Relaxed structures: Ti4MoPd

In Ti4MoPd, every Ti atom was replaced by Zr, Hf or Ta. Each began in the structure of Ti4MoPd, and the atoms and the lattice relaxed within its symmetry.

Ti4MoPd (P4/mmm), relaxed in PBEsol (our DFT code):
{"group": "P4/mmm", "cell": {"a": 3.138, "c": 9.484}, "sites": [["Mo", "1a", 0, 0, 0], ["Pd", "1d", 0.5, 0.5, 0.5], ["Ti", "2g", 0, 0, 0.3349], ["Ti", "2h", 0.5, 0.5, 0.1578]]}

Ti4MoPd (P4/mmm), relaxed in AM05 (VASP):
{"group": "P4/mmm", "cell": {"a": 3.137, "c": 9.479}, "sites": [["Mo", "1a", 0, 0, 0], ["Pd", "1d", 0.5, 0.5, 0.5], ["Ti", "2g", 0, 0, 0.3349], ["Ti", "2h", 0.5, 0.5, 0.1578]]}

Zr4MoPd (P4/mmm), relaxed in PBEsol (our DFT code):
{"group": "P4/mmm", "cell": {"a": 3.346, "c": 10.284}, "sites": [["Mo", "1a", 0, 0, 0], ["Pd", "1d", 0.5, 0.5, 0.5], ["Zr", "2g", 0, 0, 0.3419], ["Zr", "2h", 0.5, 0.5, 0.1541]]}

Ta4MoPd (P4/mmm), relaxed in PBEsol (our DFT code):
{"group": "P4/mmm", "cell": {"a": 3.237, "c": 9.595}, "sites": [["Mo", "1a", 0, 0, 0], ["Pd", "1d", 0.5, 0.5, 0.5], ["Ta", "2g", 0, 0, 0.334], ["Ta", "2h", 0.5, 0.5, 0.1638]]}

Ta4MoPd (P4/mmm), relaxed in AM05 (VASP):
{"group": "P4/mmm", "cell": {"a": 3.232, "c": 9.581}, "sites": [["Mo", "1a", 0, 0, 0], ["Pd", "1d", 0.5, 0.5, 0.5], ["Ta", "2g", 0, 0, 0.334], ["Ta", "2h", 0.5, 0.5, 0.1638]]}

Hf4MoPd (P4/mmm), held on the lattice of Ti4MoPd, relaxed in r2SCAN (our DFT code):
{"group": "P4/mmm", "cell": {"a": 3.167, "c": 9.574}, "sites": [["Hf", "2g", 0, 0, 0.3398], ["Hf", "2h", 0.5, 0.5, 0.1576], ["Mo", "1a", 0, 0, 0], ["Pd", "1d", 0.5, 0.5, 0.5]]}

Hf4MoPd (P4/mmm), held on the lattice of Ti4MoPd, relaxed in PBEsol (our DFT code):
{"group": "P4/mmm", "cell": {"a": 3.138, "c": 9.484}, "sites": [["Hf", "2g", 0, 0, 0.3394], ["Hf", "2h", 0.5, 0.5, 0.1585], ["Mo", "1a", 0, 0, 0], ["Pd", "1d", 0.5, 0.5, 0.5]]}
